Relaxed structures: Zr3Se4Te2

In Zr3Se4Te2, every Zr atom was replaced by W or Re. Each began in the structure of Zr3Se4Te2, and the atoms and the lattice relaxed within its symmetry.

Re3Se4Te2 (P-3m1), unstable to distortion according to a learned potential, relaxed in r2SCAN+rVV10:
{"group": "P-3m1", "cell": {"a": 3.27, "c": 20.906}, "sites": [["Re", "1b", 0, 0, 0.5], ["Re", "2c", 0, 0, 0.187], ["Se", "2d", "1/3", "2/3", 0.264], ["Se", "2d", "1/3", "2/3", 0.581], ["Te", "2d", "1/3", "2/3", 0.9106]]}

Re3Se4Te2 (P-3m1), unstable to distortion according to a learned potential, relaxed in rVV10:
{"group": "P-3m1", "cell": {"a": 3.336, "c": 20.901}, "sites": [["Re", "1b", 0, 0, 0.5], ["Re", "2c", 0, 0, 0.1879], ["Se", "2d", "1/3", "2/3", 0.2666], ["Se", "2d", "1/3", "2/3", 0.5824], ["Te", "2d", "1/3", "2/3", 0.911]]}

W3Se4Te2 (P-3m1), held on the lattice of Zr3Se4Te2, relaxed in r2SCAN+rVV10:
{"group": "P-3m1", "cell": {"a": 3.852, "c": 19.203}, "sites": [["Se", "2d", "1/3", "2/3", 0.2636], ["Se", "2d", "1/3", "2/3", 0.5736], ["Te", "2d", "1/3", "2/3", 0.896], ["W", "1b", 0, 0, 0.5], ["W", "2c", 0, 0, 0.1932]]}

W3Se4Te2 (P-3m1), held on the lattice of Zr3Se4Te2, relaxed in rVV10:
{"group": "P-3m1", "cell": {"a": 3.882, "c": 19.217}, "sites": [["Se", "2d", "1/3", "2/3", 0.2618], ["Se", "2d", "1/3", "2/3", 0.5756], ["Te", "2d", "1/3", "2/3", 0.9022], ["W", "1b", 0, 0, 0.5], ["W", "2c", 0, 0, 0.189]]}
